Relaxed structures: OsGa3

Films of OsGa3 with (001) faces were cut to different thicknesses. Each has the bulk's composition, and bare surfaces. The in-plane lattice was held at the bulk's, and all atoms relaxed.

OsGa3 (P42/mnm), relaxed in PBEsol (GPAW):
{"group": "P4_2/mnm", "cell": {"a": 6.486, "c": 6.75}, "sites": [["Ga", "4c", 0, 0.5, 0], ["Ga", "8j", 0.1559, 0.1559, 0.2347], ["Os", "4g", 0.1589, 0.8411, 0]]}

The (001) surface of OsGa3 (P42/mnm), 6.7 Å film, relaxed in PBEsol (GPAW):
16
Lattice="6.4865 0 0 0 6.4865 0 0 0 19.5431" pbc="T T F"
Ga 1.083 1.083 6.663
Ga 5.404 5.404 6.663
Ga 3.243 0 7.917
Ga 0 3.243 7.917
Os 5.462 1.024 8.154
Os 1.024 5.462 8.154
Ga 0.989 0.989 9.714
Ga 5.498 5.498 9.714
Ga 4.232 2.255 9.829
Ga 2.255 4.232 9.829
Os 2.219 2.219 11.389
Os 4.267 4.267 11.389
Ga 3.243 0 11.626
Ga 0 3.243 11.626
Ga 4.326 2.161 12.88
Ga 2.161 4.326 12.88

The (001) surface of OsGa3 (P42/mnm), 10.1 Å film, relaxed in PBEsol (GPAW):
24
Lattice="6.4865 0 0 0 6.4865 0 0 0 22.9178" pbc="T T F"
Ga 1.042 1.042 6.63
Ga 5.445 5.445 6.63
Ga 3.243 0 7.89
Ga 0 3.243 7.89
Os 5.461 1.026 8.159
Os 1.026 5.461 8.159
Ga 1.013 1.013 9.682
Ga 5.473 5.473 9.682
Ga 4.242 2.245 9.86
Ga 2.245 4.242 9.86
Ga 3.243 0 11.459
Os 2.212 2.212 11.459
Ga 0 3.243 11.459
Os 4.274 4.274 11.459
Ga 4.242 2.245 13.058
Ga 2.245 4.242 13.058
Ga 1.013 1.013 13.236
Ga 5.473 5.473 13.236
Os 5.461 1.026 14.759
Os 1.026 5.461 14.759
Ga 3.243 0 15.028
Ga 0 3.243 15.028
Ga 1.042 1.042 16.288
Ga 5.445 5.445 16.288

The (001) surface of OsGa3 (P42/mnm), 13.5 Å film, relaxed in PBEsol (GPAW):
32
Lattice="6.4865 0 0 0 6.4865 0 0 0 26.2926" pbc="T T F"
Ga 1.038 1.038 6.627
Ga 5.449 5.449 6.627
Ga 3.243 0 7.892
Ga 0 3.243 7.892
Os 5.46 1.026 8.156
Os 1.026 5.46 8.156
Ga 1.013 1.013 9.683
Ga 5.473 5.473 9.683
Ga 4.229 2.258 9.848
Ga 2.258 4.229 9.848
Ga 3.243 0 11.421
Ga 0 3.243 11.421
Os 2.211 2.211 11.469
Os 4.275 4.275 11.469
Ga 4.263 2.223 13.031
Ga 2.223 4.263 13.031
Ga 1.02 1.02 13.261
Ga 5.467 5.467 13.261
Os 5.454 1.032 14.823
Os 1.032 5.454 14.823
Ga 3.243 0 14.872
Ga 0 3.243 14.872
Ga 0.986 0.986 16.444
Ga 5.501 5.501 16.444
Ga 4.256 2.23 16.609
Ga 2.23 4.256 16.609
Os 2.217 2.217 18.137
Os 4.27 4.27 18.137
Ga 3.243 0 18.4
Ga 0 3.243 18.4
Ga 4.281 2.205 19.666
Ga 2.205 4.281 19.666

The (001) surface of OsGa3 (P42/mnm), 16.9 Å film, relaxed in PBEsol (GPAW):
40
Lattice="6.4865 0 0 0 6.4865 0 0 0 29.6673" pbc="T T F"
Ga 1.036 1.036 6.622
Ga 5.451 5.451 6.622
Ga 3.243 0 7.895
Ga 0 3.243 7.895
Os 5.461 1.025 8.154
Os 1.025 5.461 8.154
Ga 1.013 1.013 9.684
Ga 5.473 5.473 9.684
Ga 4.229 2.257 9.85
Ga 2.257 4.229 9.85
Ga 3.243 0 11.418
Ga 0 3.243 11.418
Os 2.211 2.211 11.469
Os 4.276 4.276 11.469
Ga 4.264 2.223 13.033
Ga 2.223 4.264 13.033
Ga 1.01 1.01 13.252
Ga 5.476 5.476 13.252
Ga 3.243 0 14.834
Os 5.455 1.031 14.834
Ga 0 3.243 14.834
Os 1.031 5.455 14.834
Ga 1.01 1.01 16.416
Ga 5.476 5.476 16.416
Ga 4.264 2.223 16.634
Ga 2.223 4.264 16.634
Ga 3.243 0 18.25
Os 2.211 2.211 18.198
Ga 0 3.243 18.25
Os 4.276 4.276 18.198
Ga 4.229 2.257 19.818
Ga 2.257 4.229 19.818
Ga 1.013 1.013 19.984
Ga 5.473 5.473 19.984
Os 5.461 1.025 21.513
Os 1.025 5.461 21.513
Ga 3.243 0 21.773
Ga 0 3.243 21.773
Ga 1.036 1.036 23.045
Ga 5.451 5.451 23.045
